Relaxed structures: CoPt

Films of CoPt were cut with (001), (110) or (101) faces. Each has the bulk's composition, and bare surfaces. Indices refer to the conventional cell of the ordered crystal (I41/amd). On the cubic axes of the simpler crystal in which Co and Pt aren't told apart, (001) is of the type {100}, (110) is of the type {110} and (101) is of the type {210}. The in-plane lattice was held at the bulk's, and all atoms relaxed.

The (001) surface of CoPt (I41/amd), 9.4 Å film, spin-polarized, relaxed in PBEsol:
10
Lattice="3.7146 0 0 0 3.7146 0 0 0 20.5154" pbc="T T F"
Pt 1.857 1.857 6.502
Co 0 0 6.626
Co 0 1.857 8.331
Pt 1.857 0 8.375
Pt 0 0 10.258
Co 1.857 1.857 10.258
Pt 0 1.857 12.14
Co 1.857 0 12.184
Co 0 0 13.889
Pt 1.857 1.857 14.013

The (110) surface of CoPt (I41/amd), 9.2 Å film, spin-polarized, relaxed in PBEsol:
14
Lattice="4.5837 0.0009 0 -1.5743 4.3049 0 0 0 20.8791" pbc="T T F"
Pt 1.505 2.153 6.559
Co 0 0 6.654
Pt 2.292 0 7.763
Co -0.787 2.152 7.76
Co 1.505 2.153 9.097
Pt 0 0 9.165
Co 2.292 0 10.44
Pt -0.787 2.152 10.44
Pt 1.505 2.153 11.714
Co 0 0 11.783
Pt 2.292 0 13.116
Co -0.787 2.152 13.119
Co 1.505 2.153 14.225
Pt 0 0 14.32

The (101) surface of CoPt (I41/amd), 10.0 Å film, spin-polarized, relaxed in PBEsol:
12
Lattice="4.5837 -0.0006 0 -1.5047 3.3962 0 0 0 22.1569" pbc="T T F"
Pt 2.354 1.043 6.569
Co -0.008 2.028 7.366
Co 2.323 3.061 8.106
Pt 1.491 0.661 8.986
Pt 3.786 1.677 9.834
Co 1.499 2.696 10.682
Co 0.722 0.32 11.475
Pt 3.019 1.337 12.323
Pt 0.729 2.355 13.171
Co 2.977 3.351 14.051
Co 2.229 0.987 14.791
Pt -0.133 1.972 15.588
